Trigonal Ru3Al2Si from first principles

This crystal was built from RuAl (Pm-3m) by replacing 33.3% of the Al by Si in an ordered pattern.

Method
The geometry is from PBEsol (VASP, 450 eV cutoff) under symmetry constraints. Values from the machine-learned potential PET-OMAD-S follow a separate relaxation.

Computing times, on virtual CPUs of a shared server
Method | k-points | One run
PBEsol (VASP) | 11×11×8 | 67 s on 1 CPU
LAK (VASP) | 11×11×8 | 3.9 min on 1 CPU
PET-OMAD-S | n/a | under 1 s on 1 CPU
One run is the wall time to compute the 6-atom cell from scratch, at fixed geometry with those k-points, plus any analysis of its bands, orbitals and charges, which differs between methods.

The plasma energy is the unscreened one, from the bands' slopes on the Fermi surface, which was sampled on a fine grid of its own, and not on the k-mesh. It is not the plasmon's energy, which is shifted by transitions between bands. Among metals that have been measured, Drude fits to optical data mostly come within 10% of such values for simple and noble metals. They are up to about 40% lower for transition metals and their compounds, and lower still for strongly correlated ones. The mean over directions is a root mean square. The product ρλ of resistivity and mean free path follows from the Fermi surface alone, which was sampled on a fine grid of its own, and not on the k-mesh. It assumes one mean free path λ for all electrons, and gives neither ρ nor λ by itself. The smaller it is, the less resistivity a thin film's or wire's surfaces add. As a guide to real films it is rough: among metals that have been measured, fits to resistivity against thickness match it for some, and are larger for most, at times tenfold. The mean over directions is a harmonic one.

Structure
data_Ru3Al2Si
_symmetry_space_group_name_H-M 'P-3m1'
_symmetry_Int_Tables_number 164
_cell_length_a 4.163
_cell_length_b 4.163
_cell_length_c 5.113
_cell_angle_alpha 90
_cell_angle_beta 90
_cell_angle_gamma 120
loop_
_atom_site_label
_atom_site_fract_x
_atom_site_fract_y
_atom_site_fract_z
Si1 0 0 0
Al1 0.6667 0.3333 0.3449
Ru1 0.3333 0.6667 0.1541
Ru2 0 0 0.5

Stability
At 0 K, PBEsol finds no imaginary vibration at the zone centre. Its PBEsol energy of mixing from RuAl and RuSi in the Pm-3m structure is −56 meV/atom.

Properties
Property | Method and value
Formation energy (eV/atom) | PBEsol gives −0.718, PET-OMAD-S gives −0.719
Volume per atom (Å³) | PBEsol gives 12.79, PET-OMAD-S gives 12.75
Drude plasma energy (mean over directions), in eV | PBEsol gives 6.01
Resistivity times mean free path, ρλ (mean over directions), in 10⁻¹⁶ Ω m² | PBEsol gives 8.4

It has no band gap in PBEsol, and the states at the Fermi level are mainly Ru d.